Computed properties of AgLiCdSiSeS3 (P1)

AgLiCdSiSeS3 was modelled from AgCuCdSiS4 (I-4) by replacing Cu by Li, then replacing 25% of the S by Se in an ordered pattern.

r2SCAN: meta-GGA DFT (VASP), gave the structure
G0W0@r2SCAN: many-body GW (VASP), at the r2SCAN geometry

Computing times, on virtual CPUs of a shared Intel Xeon server
Method | k-points | One run
r2SCAN (VASP) | 7×7×7 | 3.9 min on 8 CPUs
HSE06 (VASP) | 2×2×2 | 5.4 min on 1 CPU
G0W0@r2SCAN (VASP) | 4×4×4 | 74 min on 16 CPUs
One run is the wall time to compute the 8-atom cell from scratch, at fixed geometry with those k-points, plus any analysis of its bands, orbitals and charges, which differs between methods. Semilocal runs correct the energies, forces and stresses of HSE06 (VASP) for a coarse k-mesh, and a single run's time leaves them out.

The G0W0@r2SCAN gap is rough, as its basis and k-mesh aren't fully converged. The formation energy's elemental references include the S8 molecule. Optical values are for the mean permittivity over polarisations, from direct transitions, broadened by 0.1 eV or more, and lack excitons, local fields and phonons. They have a k-mesh of their own (10×10×10), which can leave them a few per cent off. For G0W0@r2SCAN they come from the transitions of r2SCAN, all moved by the difference between the direct gaps, which can jump by a few tenths of an eV where that gap changes its k-point or its bands. The onset of absorption is not the band gap. In tests on known crystals, it was typically 23% too low in PBEsol and 8% too low in r2SCAN.

data_AgLiCdSiSeS3
_symmetry_space_group_name_H-M 'P1'
_symmetry_Int_Tables_number 1
_cell_length_a 5.575
_cell_length_b 5.594
_cell_length_c 6.889
_cell_angle_alpha 66.14
_cell_angle_beta 66.3
_cell_angle_gamma 89.4
loop_
_atom_site_label
_atom_site_fract_x
_atom_site_fract_y
_atom_site_fract_z
Si1 0.7601 0.2596 0.4926
Se1 0.4219 0.9016 0.7444
S1 0.094 0.1613 0.2643
S2 0.8498 0.3705 0.7212
S3 0.6409 0.5727 0.2643
Li1 0.507 0.478 0.0075
Ag1 0.9743 0.0053 0.0102
Cd1 0.2519 0.751 0.4956

At 0 K, the machine-learned potential PET-OMAD-S+D3(BJ) finds no imaginary vibration in a supercell of 64 atoms.

Property | Method and value
Band gap (eV) | r2SCAN gives 1.93, G0W0@r2SCAN gives 2.77
Formation energy (eV/atom) | r2SCAN gives −0.818
Volume per atom (Å³) | r2SCAN gives 22.11
Onset of strong absorption (10 per μm), in eV | r2SCAN gives 3.34, G0W0@r2SCAN gives 4.06

In r2SCAN the gap is indirect; the valence edge is mainly S p, Se p and Ag d. The hybrid RS-DDH in the program VASP has no result, as it needs a permittivity, and no sound one was reached.